Orthorhombic Cd2MnO3 from first principles

The starting structure is that of CaCu2O3 (Pmmn), with Ca replaced by Mn, and Cu replaced by Cd.

Method
VASP relaxed the atoms and the lattice in PBE+U, with PBE PAW potentials (O, Mn_pv, Cd), a 520 eV cutoff, Gaussian smearing of 0.05 eV, U = 3.9 eV on Mn d and 4×4×2 k-points along the computed cell's own vectors. r2SCAN was run once at that geometry, with no U, from the same starting spins. The spins are collinear and spin–orbit coupling is left out, so no moment has an orbital part. An atom's moment is the part within a sphere round it, so the atoms' moments needn't add up to the cell's. In a test, such moments on V to Ni lay typically 0.2 to 0.4 μB from measured ordered moments. In a test, a search of spin orders like the one below ended with antiparallel spins for three in four known antiferromagnets, and with parallel ones for seven in eight ferromagnets.

Computing times, on virtual CPUs of a shared Intel Xeon server
Method | k-points | Work | Runs | Total CPU time
PBE+U (VASP) | 4×4×2 | 1 cell of 24 atoms, relaxed | 20 | 4.3 h
r2SCAN (VASP) | 4×4×2 | 1 cell of 24 atoms, fixed geometry | 1 | 72 min
A total includes any relaxation, mostly from another method's geometry, and further runs for band edges, spin states, other properties or references, whose cells and meshes can differ.

The atoms moved far, or the cell changed much in shape, as it relaxed. So its bonds may not be those of the starting structure. In a metal, r2SCAN tends to overstate moments. The PBE+U formation energy is against the pure elements, each relaxed by the same method but with no U on Mn. It includes the fitted corrections of Wang et al. (2021) that the Materials Project uses: −0.687 eV for each O and −1.668 eV for each Mn. In a test on known compounds, such values lay typically 0.05 eV per atom from measured enthalpies, and over 0.18 in one case of ten. It doesn't show whether the crystal is stable against other compounds.

Structure
The crystal is orthorhombic (Immm). Its 24-atom cell in fractional coordinates:
a, b, c = 5.76, 5.76, 9.969 Å; α, β, γ = 90°, 90°, 69.87°
O 0.375 0.125 0
O 0.375 0.625 0.5
O 0.375 0.625 0.1546
O 0.375 0.125 0.6546
O 0.375 0.125 0.3454
O 0.375 0.625 0.8454
O 0.875 0.625 0
O 0.875 0.125 0.5
O 0.875 0.125 0.1546
O 0.875 0.625 0.6546
O 0.875 0.625 0.3454
O 0.875 0.125 0.8454
Mn 0.125 0.875 0
Mn 0.625 0.875 0.5
Mn 0.625 0.375 0
Mn 0.125 0.375 0.5
Cd 0.125 0.875 0.6677
Cd 0.125 0.875 0.3323
Cd 0.625 0.875 0.8323
Cd 0.625 0.875 0.1677
Cd 0.625 0.375 0.6677
Cd 0.625 0.375 0.3323
Cd 0.125 0.375 0.8323
Cd 0.125 0.375 0.1677

Spin moments in μB, in the same order of atoms:
PBE+U: 0.00 0.00 0.00 0.00 0.00 0.00 0.00 0.00 0.00 0.00 0.00 0.00 4.61 4.61 −4.61 −4.61 −0.01 −0.01 −0.01 −0.01 0.01 0.01 0.01 0.01
r2SCAN: 0.00 0.00 0.00 0.00 0.00 0.00 0.00 0.00 0.00 0.00 0.00 0.00 4.52 4.52 −4.52 −4.52 −0.01 −0.01 −0.01 −0.01 0.01 0.01 0.01 0.01

Results
Net spin moment of the 24-atom cell: PBE+U gives 0.00 μB, r2SCAN gives 0.00 μB
Formation energy: PBE+U gives −1.546 eV/atom
Volume: PBE+U gives 12.94 Å³ per atom

In PBE+U the state given has antiparallel spins that cancel, and no gap or one of under 0.1 eV. Its spins started with sizes of 5 μB on Mn. The cell was doubled to hold this order. The crystal was first relaxed from a start with parallel spins, and two other patterns of signs were then tried at that geometry. The lower lay 10 meV per atom of Mn below the first state, so it was relaxed in its turn and is the one given. The first had parallel spins, with a net moment of 19.94 μB for this cell. An order that wasn't tried may lie lower. The relaxation kept the symmetry of the atoms and their starting spins. Any distortions of under 0.02 Å were then averaged out. The crystal started in the space group Pmmn and ended in Immm. That change may belong to this one state at 0 K, and need not be seen in a sample.